Computed properties of BaB3C5 (Amm2)

This crystal was modelled from CsB3C5 (Amm2; itself made from CsC8 by substitution) by replacing Cs by Ba.

Structure relaxed by PBEsol in the program VASP. Relaxed separately: the machine-learned potential SevenNet-l3i5.

Computing times, on virtual CPUs of a shared server
Method | k-points | One run
PBEsol (VASP) | 5×7×7 | not given
r2SCAN (Quantum ESPRESSO) | 5×7×7 | 7.3 min on 2 CPUs
SevenNet-l3i5 | n/a | under 1 s on 1 CPU
One run is the wall time to compute the 9-atom cell from scratch, at fixed geometry with those k-points, plus any analysis of its bands, orbitals and charges, which differs between methods.

The density of states is a broadened average over interpolated bands, and can be 20% or more from the value at the Fermi level itself. The formation energy's elemental references include diamond-cubic C.

The crystal is orthorhombic (Amm2). Its primitive cell in JSON:
{"lattice_angstrom": [[5.2228, 0.0, 0.0], [0.0, -2.5218, -4.7167], [0.0, 2.5218, -4.7167]], "species": ["B", "B", "B", "C", "C", "C", "C", "C", "Ba"], "fractional": [[0.0, 0.1671, 0.6772], [0.0, 0.6772, 0.1671], [0.0, 0.3168, 0.3168], [0.0, 0.8203, 0.8203], [0.0, 0.335, 0.8343], [0.0, 0.8343, 0.335], [0.0, 0.1605, 0.1605], [0.0, 0.6656, 0.6656], [0.5, 0.0232, 0.0232]]}

Property | Method and value
Formation energy (eV/atom) | PBEsol gives 0.015, SevenNet-l3i5 gives −0.033
Volume per atom (Å³) | PBEsol gives 13.81, SevenNet-l3i5 gives 14.03
Density of states at E_F (states/eV per atom) | PBEsol gives 0.07

It has no band gap in PBEsol, and the states at the Fermi level are mainly B p and C p.

At 0 K, SevenNet-l3i5 finds almost no stiffness against one strain.